Relaxed structures: NbSSe

In a sheet of NbSSe, a fraction x of the S atoms was replaced by Te. Every composition used one cell of 12 atoms with 4 of these sites, and the atoms and the in-plane lattice relaxed.

A sheet of NbSSe, relaxed in LDA (GPAW):
12
Lattice="6.6815 0 0 -3.3407 5.7863 0 0 0 16.238" pbc="T T F"
S 0 0 6.522
S 3.341 0 6.522
S -1.67 2.893 6.522
S 1.67 2.893 6.522
Nb 0 1.929 8.016
Nb 3.341 1.929 8.016
Nb -1.67 4.822 8.016
Nb 1.67 4.822 8.016
Se 1.67 0.964 9.717
Se 5.011 0.964 9.717
Se 0 3.858 9.717
Se 3.341 3.858 9.717

A sheet of Nb4TeS3Se4, relaxed in LDA (GPAW):
12
Lattice="6.7278 0 0 -3.3639 5.8265 0 0 0 16.2894" pbc="T T F"
Te 0 0 6.142
S 3.364 0.019 6.597
S 1.699 2.904 6.597
S 5.029 2.904 6.597
Nb 3.364 1.942 8.08
Nb 0 1.982 8.08
Nb -1.647 4.835 8.08
Nb 1.647 4.835 8.08
Se 1.674 0.966 9.754
Se 5.054 0.966 9.754
Se 0 3.884 9.79
Se 3.364 3.894 9.754

A sheet of Nb2TeSSe2, relaxed in LDA (GPAW):
12
Lattice="6.7781 -0.0134 0 -3.4006 5.8901 0 0 0 16.3483" pbc="T T F"
Te 5.066 2.925 6.219
Te 3.366 5.87 6.219
S 3.411 0.006 6.68
S 1.711 2.951 6.68
Nb 3.342 1.929 8.15
Nb 1.642 4.875 8.15
Nb 0.042 1.987 8.151
Nb -1.659 4.932 8.151
Se 1.677 0.968 9.834
Se 5.085 0.972 9.79
Se -0.023 3.913 9.834
Se 3.384 3.917 9.79

A sheet of Nb4Te3SSe4, relaxed in LDA (GPAW):
12
Lattice="6.8652 0 0 -3.4326 5.9454 0 0 0 16.4071" pbc="T T F"
Te 3.446 0.008 6.31
Te 6.851 0.008 6.31
Te 5.149 2.957 6.31
S 1.716 2.973 6.758
Nb 0.051 2.011 8.225
Nb 3.382 2.011 8.225
Nb 1.716 4.896 8.225
Nb -1.716 4.955 8.222
Se 5.149 0.991 9.809
Se 1.716 0.98 9.867
Se -0.01 3.969 9.867
Se 3.442 3.969 9.867

A sheet of NbTeSe, relaxed in LDA (GPAW):
12
Lattice="6.9581 0 0 -3.4791 6.0259 0 0 0 16.466" pbc="T T F"
Te 0 0 6.4
Te 3.479 0 6.4
Te -1.74 3.013 6.4
Te 1.74 3.013 6.4
Nb 0 2.009 8.294
Nb 3.479 2.009 8.294
Nb -1.74 5.022 8.294
Nb 1.74 5.022 8.294
Se 1.74 1.004 9.89
Se 5.219 1.004 9.89
Se 0 4.017 9.89
Se 3.479 4.017 9.89
